Relaxed structures: Pt2Pd4GeSi2

In Pt2Pd4GeSi2, one Pt atom in 6 (3-fold site) was replaced by Fe, Ni or Cu. All runs used one cell of 27 atoms, in which the atoms and the lattice relaxed.

Pt2Pd4GeSi2 (P1), relaxed in PBEsol:
27
Lattice="3.2539 3.5117 -5.5908 -3.2958 -3.5116 -5.6151 -6.5516 3.5134 -0.0244" pbc="T T T"
Pt -5.732 3.512 -9.725
Pd -1.266 1.755 -8.957
Pd -4.647 1.754 -7.752
Pd -4.648 5.267 -7.752
Si -6.584 0.002 -7.463
Si -0.033 0.001 -7.439
Si -0.034 3.513 -7.439
Pd -2.478 -0.002 -7.091
Pd -2.479 3.51 -7.091
Pt -7.266 1.757 -5.83
Pt -0.715 1.756 -5.806
Pt -0.715 5.268 -5.806
Si -3.273 -1.757 -5.589
Pd -4.992 -0.002 -5.606
Si -3.274 1.755 -5.589
Pd -4.992 3.51 -5.606
Pd 1.559 3.509 -5.581
Si -3.275 5.267 -5.589
Pt -2.435 0 -4.11
Pt -2.436 3.512 -4.11
Ge -6.575 0.012 -3.778
Ge -0.024 0.011 -3.754
Ge -0.024 3.523 -3.754
Pd -4.52 1.756 -3.367
Pd -4.521 5.268 -3.367
Pd -1.351 1.754 -2.137
Pd -5.733 3.511 -1.5

Fe substituting for Pt (3-fold site) in Pt2Pd4GeSi2 (P1), 1 in 6, spin-polarized, relaxed in PBEsol:
27
Lattice="3.2435 3.5028 -5.5985 -3.2782 -3.5026 -5.6186 -6.5237 3.5046 -0.0203" pbc="T T T"
Pt -5.69 3.493 -9.76
Ge -3.293 0.045 -9.359
Ge -3.297 3.478 -9.359
Pd -1.181 1.771 -8.931
Pd -4.662 1.741 -7.75
Pd -4.676 5.257 -7.745
Si -0.027 0.014 -7.478
Pd -2.425 0.088 -7.073
Pd -2.452 3.448 -7.07
Pt -7.23 1.772 -5.865
Pt -0.72 5.205 -5.795
Fe -0.656 1.779 -5.725
Si -3.22 -1.735 -5.613
Pd -4.988 -0.039 -5.614
Si -3.296 1.756 -5.586
Pd -5.007 3.528 -5.616
Pd 1.546 3.516 -5.597
Si -3.281 5.239 -5.589
Pt -2.403 0.046 -4.147
Pt -2.442 3.475 -4.118
Ge -6.539 3.488 -3.76
Pd -4.551 1.726 -3.391
Pd -4.549 5.266 -3.383
Pd -1.263 1.767 -2.172
Si -3.259 0.013 -1.87
Si -3.283 3.471 -1.852
Pd -5.698 3.472 -1.486

Fe substituting for Pt (3-fold site) in Pt2Pd4GeSi2 (P1), 1 in 6, spin-polarized, relaxed in r2SCAN:
27
Lattice="3.2632 3.5404 -5.62 -3.294 -3.5416 -5.6387 -6.56 3.5436 -0.0175" pbc="T T T"
Pt -5.696 3.526 -9.807
Ge -3.32 0.068 -9.393
Ge -3.305 3.441 -9.383
Pd -1.09 1.819 -8.904
Pd -4.702 1.747 -7.763
Pd -4.739 5.34 -7.754
Si -6.576 3.509 -7.57
Pd -2.425 0.138 -7.093
Pd -2.48 3.465 -7.072
Pt -7.26 1.784 -5.952
Pt -0.733 5.241 -5.825
Fe -0.645 1.828 -5.747
Si -3.175 -1.738 -5.627
Pd -5.01 -0.085 -5.63
Si -3.402 1.781 -5.596
Pd -5.07 3.593 -5.636
Pd 1.579 3.607 -5.605
Si -3.311 5.296 -5.59
Pt -2.393 0.1 -4.191
Pt -2.487 3.494 -4.122
Ge -6.58 3.458 -3.745
Pd -4.622 1.716 -3.42
Pd -4.614 5.342 -3.412
Pd -1.208 1.794 -2.194
Si -3.242 0.08 -1.89
Si -3.305 3.473 -1.849
Pd -5.728 3.49 -1.477

Ni substituting for Pt (3-fold site) in Pt2Pd4GeSi2 (P1), 1 in 6, relaxed in PBEsol:
27
Lattice="3.25 3.4747 -5.6045 -3.2879 -3.4731 -5.6256 -6.5368 3.4729 -0.0226" pbc="T T T"
Pt -5.698 3.491 -9.77
Ge -3.303 3.435 -9.373
Pd -1.261 1.723 -9.02
Pd -4.563 5.2 -7.814
Pd -4.707 1.759 -7.748
Si -6.573 -0.011 -7.475
Si -0.033 0.117 -7.456
Si -0.027 3.367 -7.451
Pd -2.459 0.092 -7.094
Pd -2.435 3.382 -7.082
Pt -7.237 1.803 -5.862
Ni -0.756 1.727 -5.758
Pt -0.694 5.156 -5.834
Si -3.254 -1.721 -5.627
Pd -5.004 -0.006 -5.618
Si -3.319 1.744 -5.573
Pd 1.54 3.389 -5.611
Pd -5.005 3.568 -5.62
Si -3.208 5.195 -5.604
Pt -2.432 0.025 -4.12
Pt -2.421 3.437 -4.118
Ge -0.025 0.078 -3.764
Ge -0.016 3.416 -3.761
Pd -4.575 1.734 -3.389
Pd -4.474 5.232 -3.337
Pd -1.331 1.73 -2.123
Pd -5.699 3.476 -1.496

Ni substituting for Pt (3-fold site) in Pt2Pd4GeSi2 (P1), 1 in 6, relaxed in r2SCAN:
27
Lattice="3.2465 3.5321 -5.5979 -3.3006 -3.5332 -5.63 -6.5476 3.5331 -0.0311" pbc="T T T"
Pt -5.728 3.534 -9.765
Ge -3.332 3.517 -9.374
Pd -1.25 1.765 -8.976
Pd -4.705 1.771 -7.75
Pd -4.64 5.292 -7.78
Si -6.593 -0.014 -7.477
Si -0.043 0.076 -7.454
Si -0.038 3.466 -7.448
Pd -2.476 0.076 -7.086
Pd -2.473 3.462 -7.076
Pt -7.256 1.808 -5.912
Ni -0.734 1.763 -5.884
Pt -0.707 5.252 -5.867
Si -3.246 -1.755 -5.606
Pd -5.004 -0.016 -5.611
Si -3.297 1.768 -5.574
Pd 1.539 3.48 -5.587
Pd -5.016 3.591 -5.616
Si -3.242 5.283 -5.587
Pt -2.428 0.032 -4.129
Pt -2.438 3.499 -4.119
Ge -0.034 0.06 -3.757
Ge -0.034 3.512 -3.753
Pd -4.58 1.759 -3.392
Pd -4.526 5.31 -3.36
Pd -1.318 1.766 -2.128
Pd -5.73 3.522 -1.494

Cu substituting for Pt (3-fold site) in Pt2Pd4GeSi2 (P1), 1 in 6, relaxed in PBEsol:
27
Lattice="3.2472 3.4655 -5.6591 -3.2711 -3.466 -5.6735 -6.5213 3.4685 -0.0139" pbc="T T T"
Pt -5.66 3.447 -9.877
Ge -3.256 0.084 -9.419
Ge -3.273 3.407 -9.448
Pd -1.141 1.745 -9.053
Pd -4.647 5.201 -7.863
Pd -4.686 1.738 -7.8
Si -0.014 0.011 -7.594
Pd -2.402 0.139 -7.124
Pd -2.421 3.377 -7.146
Pt -7.216 1.771 -5.925
Cu -0.731 1.778 -5.768
Pt -0.712 5.114 -5.83
Si -3.197 -1.72 -5.675
Pd -4.992 -0.056 -5.671
Pd 1.528 3.407 -5.66
Pd -5.048 3.579 -5.673
Si -3.384 1.765 -5.635
Si -3.244 5.161 -5.64
Pt -2.388 0.085 -4.208
Pt -2.424 3.408 -4.139
Ge -6.531 3.438 -3.764
Pd -4.581 1.711 -3.449
Pd -4.528 5.214 -3.383
Pd -1.234 1.733 -2.166
Si -3.226 0.055 -1.923
Si -3.276 3.406 -1.862
Pd -5.677 3.418 -1.483

Cu substituting for Pt (3-fold site) in Pt2Pd4GeSi2 (P1), 1 in 6, relaxed in r2SCAN:
27
Lattice="3.2485 3.5174 -5.6591 -3.2814 -3.5192 -5.6795 -6.5353 3.5233 -0.0187" pbc="T T T"
Pt -5.681 3.497 -9.881
Ge -3.291 3.455 -9.454
Ge -3.285 0.097 -9.43
Pd -1.128 1.779 -9.021
Pd -4.687 1.757 -7.806
Pd -4.714 5.291 -7.84
Si -6.55 3.506 -7.618
Pd -2.417 0.131 -7.129
Pd -2.448 3.441 -7.139
Pt -7.233 1.788 -5.978
Cu -0.713 1.801 -5.858
Pt -0.719 5.201 -5.862
Si -3.188 -1.746 -5.664
Pd -4.991 -0.06 -5.668
Pd -5.049 3.607 -5.673
Si -3.368 1.785 -5.63
Pd 1.533 3.487 -5.648
Si -3.266 5.247 -5.629
Pt -2.389 0.087 -4.213
Pt -2.443 3.466 -4.139
Ge -6.552 3.488 -3.771
Pd -4.599 1.732 -3.451
Pd -4.571 5.297 -3.405
Pd -1.237 1.763 -2.168
Si -3.232 0.082 -1.925
Si -3.287 3.46 -1.857
Pd -5.708 3.467 -1.484
